MnSi2 (P6422)

MnSi2 was derived from VSi2 (P6422) by replacing V by Mn.

Our DFT code relaxed the cell in r2SCAN, with our DFT code's soft PAW datasets, plane waves to 500 eV, Gaussian smearing of 0.1 eV. A copy was also relaxed with the hybrid HSE06 (our DFT code) and PBEsol (our DFT code).

Computing times, on virtual CPUs of a shared AMD EPYC server
Method | k-points | One run
r2SCAN (our DFT code) | 9×9×5 | 48 s on 1 CPU
r2SCAN (VASP) | 9×9×5 | not given
PBEsol (our DFT code) | 9×9×5 | 60 s on 1 CPU
r2SCAN (our DFT code, second run) | 9×9×5 | 47 s on 1 CPU
HSE06 (our DFT code) | 9×9×5 | 2.8 min on 8 CPUs
HISS (our DFT code) | 9×9×5 | 83 s on 12 CPUs
PBEsol+DMFT (w2dynamics) | 10×10×6 | not given
One run is the wall time to compute the 9-atom cell from scratch, at fixed geometry with those k-points, plus any analysis of its bands, orbitals and charges, which differs between methods. DMFT's k-points and times are for primitive cells, which can have fewer atoms, and one run covers its bands and all the iterations of its loop.

r2SCAN tends to overstate a metal's moments. The formation energy's elemental references include antiferromagnetic fcc Mn. HSE06 tends to make a metal's bands too wide and its moments too large, so a GGA is often nearer to measurement. The density of states is a broadened average over interpolated bands, and can be 20% or more from the value at the Fermi level itself. Bulk MnSi2 was computed with parallel spins. At its relaxed geometry under PBEsol, the lower of two antiparallel starts ends about 35 meV per magnetic atom higher, and no other order was tried. A review of the runs doubts the density of states, formation energy, spin moment per atom and volume per atom from HSE06 (our DFT code), as the run may have ended in a false, metastable or unconverged electronic or spin state.

Property | r2SCAN | HSE06 | PBEsol
Formation energy (eV/atom) | −0.144 | 0.225 | −0.389
Spin moment per atom (μB) | 0.33 | 0.33 | 0.33
Volume per atom (Å³) | 11.47 | 11.41 | 11.46
Bulk modulus (GPa) | n/a | n/a | 207
Density of states at E_F (states/eV per atom) | 0.27 | 0.13 | 0.39
Shear modulus (GPa) | n/a | n/a | 107

It has no band gap in r2SCAN, and the states at the Fermi level are mainly Mn d. It has none in HSE06 or HISS either. The hybrid HISS in our DFT code disagrees on the spin moment per atom, giving 1.01 μB. The machine-learned potential PET-OMat-S disagrees on the shear modulus, giving 34 GPa. Dynamical mean-field theory (PBEsol+DMFT in w2dynamics; U = 6 eV and J = 0.76 eV on Mn d) describes the paramagnet at 600 K. Such results depend on U and J. The paramagnet is a metal whose quasiparticles are damped, so its mass enhancement is rough. It has a mass enhancement of 1.8 and no large unscreened d moment.

At 0 K, r2SCAN finds no imaginary vibration at the zone centre, though the machine-learned potential PET-OMat-S finds it unstable, with imaginary vibration in a supercell of 72 atoms (down to 30i cm⁻¹).

Hexagonal, P6422 (No. 181), with a = 4.322 Å, c = 6.380 Å
Si 6i (0.1676, 0.3353, 0)
Mn 3c (1/2, 0, 0)